Relaxed structures: MgZnO2

One point defect at a time was put into MgZnO2: O vacancy; Zn vacancy; Mg-on-Zn antisite. The perfect cell has 52 atoms. Its lattice was held, and the atoms relaxed.

A neutral O vacancy in MgZnO2 (R-3m), 52-atom cell, relaxed in PBEsol:
{"group": "R3", "cell": {"a": 10.837, "c": 14.61}, "sites": [["Mg", "3a", 0, 0, 0.5015], ["Mg", "9b", 0.0261, 0.4385, 0.1665], ["Mg", "9b", 0.0505, 0.8722, 0.8333], ["Mg", "9b", 0.1023, 0.7433, 0.1667], ["Mg", "9b", 0.1871, 0.0532, 0.1636], ["O", "3a", 0, 0, 0.7527], ["O", "9b", 0.0274, 0.4367, 0.9149], ["O", "9b", 0.0278, 0.4364, 0.4183], ["O", "9b", 0.0503, 0.8736, 0.0882], ["O", "9b", 0.0511, 0.8716, 0.5821], ["O", "9b", 0.1011, 0.743, 0.4186], ["O", "9b", 0.1041, 0.7448, 0.915], ["O", "9b", 0.1799, 0.0519, 0.9157], ["O", "9b", 0.1821, 0.0521, 0.4215], ["Zn", "3a", 0, 0, 0.0004], ["Zn", "9b", 0.0247, 0.4347, 0.6668], ["Zn", "9b", 0.0461, 0.8851, 0.3272], ["Zn", "9b", 0.0987, 0.7417, 0.6668], ["Zn", "9b", 0.1816, 0.054, 0.6672]]}

A neutral Zn vacancy in MgZnO2 (R-3m), 52-atom cell, spin-polarized, relaxed in PBEsol:
{"group": "R-3", "cell": {"a": 10.837, "c": 14.61}, "sites": [["Mg", "3b", 0, 0, 0.5], ["Mg", "18f", 0.0285, 0.4351, 0.1655], ["Mg", "18f", 0.05, 0.8741, 0.8372], ["O", "6c", 0, 0, 0.2466], ["O", "18f", 0.0244, 0.4361, 0.4179], ["O", "18f", 0.0266, 0.4372, 0.9158], ["O", "18f", 0.0509, 0.8731, 0.5822], ["O", "18f", 0.0548, 0.8634, 0.0896], ["Zn", "18f", 0.0359, 0.4439, 0.666], ["Zn", "18f", 0.0514, 0.8714, 0.3327]]}

A neutral Mg-on-Zn antisite in MgZnO2 (R-3m), 52-atom cell, relaxed in PBEsol:
{"group": "R-3", "cell": {"a": 10.837, "c": 14.61}, "sites": [["Mg", "3a", 0, 0, 0], ["Mg", "3b", 0, 0, 0.5], ["Mg", "18f", 0.0247, 0.4359, 0.1671], ["Mg", "18f", 0.0514, 0.8717, 0.8328], ["O", "6c", 0, 0, 0.2485], ["O", "18f", 0.0256, 0.4355, 0.9146], ["O", "18f", 0.0259, 0.436, 0.4188], ["O", "18f", 0.0508, 0.8734, 0.0849], ["O", "18f", 0.0512, 0.8714, 0.5811], ["Zn", "18f", 0.0259, 0.436, 0.6668], ["Zn", "18f", 0.0514, 0.8719, 0.3336]]}
